Crystal record: TiFe2AlO6 (P4/mmm)

TiFe2AlO6 was derived from BiFe2AlO6 (P2/m; itself made from BiFeO3 by substitution) by replacing Bi by Ti.

How was it computed?
VASP relaxed the cell in r2SCAN, with PBE PAW potentials (O, Al, Ti_sv, Fe), a 520 eV cutoff, Gaussian smearing of 0.1 eV. That geometry also served for the hybrid HSEsol (VASP).

Computing times, on virtual CPUs of a shared Intel Xeon server
Method | k-points | One run
r2SCAN (VASP) | 8×6×6 | 3.7 min on 6 CPUs
r2SCAN+SOC (VASP) | 8×6×6 | 6.3 min on 16 CPUs
HSEsol (VASP) | 5×3×3 | 11 min on 12 CPUs
One run is the wall time to compute the 10-atom cell from scratch, at fixed geometry with those k-points, plus any analysis of its bands, orbitals and charges, which differs between methods.

A machine-learned potential finds that this structure, once disturbed, distorts and gains at least 1049 meV per atom. r2SCAN tends to overstate a metal's moments. HSEsol is HSE06's screened hybrid on PBEsol in place of PBE. The density of states is a broadened average over interpolated bands, and can be 20% or more from the value at the Fermi level itself. The spins were started parallel, and another order may lie lower.

Where are the atoms?
data_TiFe2AlO6
_symmetry_space_group_name_H-M 'P4/mmm'
_symmetry_Int_Tables_number 123
_cell_length_a 5.232
_cell_length_b 5.232
_cell_length_c 3.723
_cell_angle_alpha 90
_cell_angle_beta 90
_cell_angle_gamma 90
loop_
_atom_site_label
_atom_site_fract_x
_atom_site_fract_y
_atom_site_fract_z
O1 0 0.5 0
O2 0.2522 0.2522 0.5
Al1 0 0 0
Fe1 0 0.5 0.5
Ti1 0.5 0.5 0

What does the calculation predict?
Formation energy (eV/atom): r2SCAN gives −1.290
Spin moment per atom (μB): r2SCAN gives 0.77, HSEsol gives 0.63
Volume per atom (Å³): r2SCAN gives 10.19
Density of states at E_F (states/eV per atom): r2SCAN gives 0.53

It has no band gap in r2SCAN, and the states at the Fermi level are mainly Ti d and Fe d. Local-orbital PBEsol in the program SIESTA disagrees on the density of states at E_F, giving 0.87 states/eV per atom. The machine-learned potential SevenNet-l3i5 disagrees on the volume per atom, giving 10.93 Å³. The hybrid HSE06 in the program VASP has no result, as it failed a test of convergence. PBEsol+DMFT in the program w2dynamics has no result, as it moved more charge than its fixed density allows.

What is known of its stability?
At 0 K, the machine-learned potential SevenNet-l3i5 finds it unstable, with imaginary vibration at the zone centre (down to 338i cm⁻¹).